Relaxed structures: Hf3N4

Biaxial strain was applied to Hf3N4 in the (110) plane. Positive strain is tensile. The atoms and the rest of the lattice relaxed, so that the only stress is the imposed one.

Hf3N4 (I-43d), relaxed in rMS-RPBEl (VASP):
{"group": "I-43d", "cell": {"a": 6.69}, "sites": [["Hf", "12b", 0, 0.25, 0.875], ["N", "16c", 0.0668, 0.4332, 0.5668]]}

Hf3N4 (I-43d), -3% biaxial strain in the (110) plane, relaxed in HSE06 (our DFT code):
{"group": "Fdd2", "cell": {"a": 9.184, "b": 9.76, "c": 6.494}, "sites": [["Hf", "8a", 0, 0, 0.8824], ["Hf", "16b", 0.0645, 0.3042, 0.7487], ["N", "16b", 0.0535, 0.3758, 0.0668], ["N", "16b", 0.1247, 0.0626, 0.1809]]}

Hf3N4 (I-43d), -3% biaxial strain in the (110) plane, relaxed in PBEsol (our DFT code):
{"group": "Fdd2", "cell": {"a": 9.124, "b": 9.65, "c": 6.452}, "sites": [["Hf", "8a", 0, 0, 0.3701], ["Hf", "16b", 0.064, 0.1934, 0.0006], ["N", "16b", 0.0514, 0.1234, 0.6795], ["N", "16b", 0.1249, 0.1929, 0.3224]]}

Hf3N4 (I-43d), -3% biaxial strain in the (110) plane, relaxed in r2SCAN (our DFT code):
{"group": "Fdd2", "cell": {"a": 9.202, "b": 9.827, "c": 6.507}, "sites": [["Hf", "8a", 0, 0, 0.8661], ["Hf", "16b", 0.0649, 0.1975, 0.5018], ["N", "16b", 0.0541, 0.1247, 0.1851], ["N", "16b", 0.1243, 0.4344, 0.0676]]}

Hf3N4 (I-43d), -3% biaxial strain in the (110) plane, relaxed in rMS-RPBEl (VASP):
{"group": "Fdd2", "cell": {"a": 9.177, "b": 9.733, "c": 6.489}, "sites": [["Hf", "8a", 0, 0, 0.8686], ["Hf", "16b", 0.0643, 0.195, 0.501], ["N", "16b", 0.0529, 0.1239, 0.1821], ["N", "16b", 0.1249, 0.4392, 0.0701]]}

Hf3N4 (I-43d), -1.5% biaxial strain in the (110) plane, relaxed in HSE06 (our DFT code):
{"group": "Fdd2", "cell": {"a": 9.326, "b": 9.585, "c": 6.594}, "sites": [["Hf", "8a", 0, 0, 0.3715], ["Hf", "16b", 0.0636, 0.1911, 0.0006], ["N", "16b", 0.0559, 0.1246, 0.6828], ["N", "16b", 0.1248, 0.4405, 0.5683]]}

Hf3N4 (I-43d), -1.5% biaxial strain in the (110) plane, relaxed in PBEsol (our DFT code):
{"group": "Fdd2", "cell": {"a": 9.265, "b": 9.513, "c": 6.551}, "sites": [["Hf", "8a", 0, 0, 0.8775], ["Hf", "16b", 0.0634, 0.3098, 0.7497], ["N", "16b", 0.0531, 0.3758, 0.0705], ["N", "16b", 0.125, 0.0555, 0.1785]]}

Hf3N4 (I-43d), -1.5% biaxial strain in the (110) plane, relaxed in r2SCAN (our DFT code):
{"group": "Fdd2", "cell": {"a": 9.344, "b": 9.611, "c": 6.607}, "sites": [["Hf", "8a", 0, 0, 0.8788], ["Hf", "16b", 0.0637, 0.3086, 0.7493], ["N", "16b", 0.0569, 0.3753, 0.0659], ["N", "16b", 0.1248, 0.061, 0.1828]]}

Hf3N4 (I-43d), -1.5% biaxial strain in the (110) plane, relaxed in rMS-RPBEl (VASP):
{"group": "Fdd2", "cell": {"a": 9.319, "b": 9.574, "c": 6.589}, "sites": [["Hf", "8a", 0, 0, 0.8782], ["Hf", "16b", 0.0635, 0.3092, 0.7495], ["N", "16b", 0.0552, 0.3755, 0.068], ["N", "16b", 0.1249, 0.0585, 0.1809]]}

Hf3N4 (I-43d), +1.5% biaxial strain in the (110) plane, relaxed in HSE06 (our DFT code):
{"group": "Fdd2", "cell": {"a": 9.377, "b": 9.61, "c": 6.795}, "sites": [["Hf", "8a", 0, 0, 0.3791], ["Hf", "16b", 0.066, 0.3112, 0.2492], ["N", "16b", 0.0595, 0.3745, 0.5627], ["N", "16b", 0.125, 0.0629, 0.686]]}

Hf3N4 (I-43d), +1.5% biaxial strain in the (110) plane, relaxed in PBEsol (our DFT code):
{"group": "Fdd2", "cell": {"a": 9.316, "b": 9.547, "c": 6.751}, "sites": [["Hf", "8a", 0, 0, 0.3717], ["Hf", "16b", 0.0652, 0.1887, 0.0005], ["N", "16b", 0.0559, 0.1253, 0.6831], ["N", "16b", 0.1245, 0.1916, 0.3181]]}

Hf3N4 (I-43d), +1.5% biaxial strain in the (110) plane, relaxed in r2SCAN (our DFT code):
{"group": "Fdd2", "cell": {"a": 9.39, "b": 9.629, "c": 6.808}, "sites": [["Hf", "8a", 0, 0, 0.8706], ["Hf", "16b", 0.0663, 0.1889, 0.5009], ["N", "16b", 0.0607, 0.1256, 0.1888], ["N", "16b", 0.1248, 0.4355, 0.0625]]}

Hf3N4 (I-43d), +1.5% biaxial strain in the (110) plane, relaxed in rMS-RPBEl (VASP):
{"group": "Fdd2", "cell": {"a": 9.372, "b": 9.602, "c": 6.79}, "sites": [["Hf", "8a", 0, 0, 0.3711], ["Hf", "16b", 0.0659, 0.1888, 0.0008], ["N", "16b", 0.0591, 0.1255, 0.6867], ["N", "16b", 0.1249, 0.1877, 0.3145]]}

Hf3N4 (I-43d), +3% biaxial strain in the (110) plane, relaxed in HSE06 (our DFT code):
{"group": "Fdd2", "cell": {"a": 9.306, "b": 9.752, "c": 6.896}, "sites": [["Hf", "8a", 0, 0, 0.3659], ["Hf", "16b", 0.0699, 0.1902, 0.002], ["N", "16b", 0.0609, 0.1264, 0.6918], ["N", "16b", 0.1241, 0.4321, 0.5608]]}

Hf3N4 (I-43d), +3% biaxial strain in the (110) plane, relaxed in PBEsol (our DFT code):
{"group": "Fdd2", "cell": {"a": 9.241, "b": 9.688, "c": 6.851}, "sites": [["Hf", "8a", 0, 0, 0.3826], ["Hf", "16b", 0.0683, 0.3099, 0.2488], ["N", "16b", 0.0574, 0.374, 0.5628], ["N", "16b", 0.1246, 0.3126, 0.9346]]}

Hf3N4 (I-43d), +3% biaxial strain in the (110) plane, relaxed in r2SCAN (our DFT code):
{"group": "Fdd2", "cell": {"a": 9.317, "b": 9.771, "c": 6.909}, "sites": [["Hf", "8a", 0, 0, 0.3843], ["Hf", "16b", 0.0706, 0.3098, 0.2477], ["N", "16b", 0.062, 0.3735, 0.5567], ["N", "16b", 0.1237, 0.0698, 0.691]]}

Hf3N4 (I-43d), +3% biaxial strain in the (110) plane, relaxed in rMS-RPBEl (VASP):
{"group": "Fdd2", "cell": {"a": 9.304, "b": 9.744, "c": 6.89}, "sites": [["Hf", "8a", 0, 0, 0.8666], ["Hf", "16b", 0.0699, 0.19, 0.502], ["N", "16b", 0.0608, 0.1263, 0.1914], ["N", "16b", 0.1243, 0.4324, 0.0608]]}

Hf3N4 (I-43d), +3% biaxial strain in the (110) plane, other dimensions held, relaxed in HSE06 (our DFT code):
{"group": "Fdd2", "cell": {"a": 9.468, "b": 9.752, "c": 6.896}, "sites": [["Hf", "8a", 0, 0, 0.3685], ["Hf", "16b", 0.0686, 0.1889, 0.0018], ["N", "16b", 0.0637, 0.1259, 0.6931], ["N", "16b", 0.1237, 0.4307, 0.5584]]}

Hf3N4 (I-43d), +3% biaxial strain in the (110) plane, other dimensions held, relaxed in PBEsol (our DFT code):
{"group": "Fdd2", "cell": {"a": 9.406, "b": 9.688, "c": 6.851}, "sites": [["Hf", "8a", 0, 0, 0.3804], ["Hf", "16b", 0.0671, 0.3109, 0.2489], ["N", "16b", 0.0598, 0.3743, 0.5617], ["N", "16b", 0.1248, 0.064, 0.6868]]}

Hf3N4 (I-43d), +3% biaxial strain in the (110) plane, other dimensions held, relaxed in r2SCAN (our DFT code):
{"group": "Fdd2", "cell": {"a": 9.486, "b": 9.771, "c": 6.909}, "sites": [["Hf", "8a", 0, 0, 0.3814], ["Hf", "16b", 0.069, 0.3111, 0.2479], ["N", "16b", 0.0651, 0.3739, 0.5554], ["N", "16b", 0.1234, 0.0712, 0.6935]]}

Hf3N4 (I-43d), +3% biaxial strain in the (110) plane, other dimensions held, relaxed in rMS-RPBEl (VASP):
{"group": "Fdd2", "cell": {"a": 9.461, "b": 9.744, "c": 6.89}, "sites": [["Hf", "8a", 0, 0, 0.869], ["Hf", "16b", 0.0686, 0.1888, 0.5019], ["N", "16b", 0.0637, 0.1259, 0.1928], ["N", "16b", 0.1238, 0.4308, 0.0583]]}
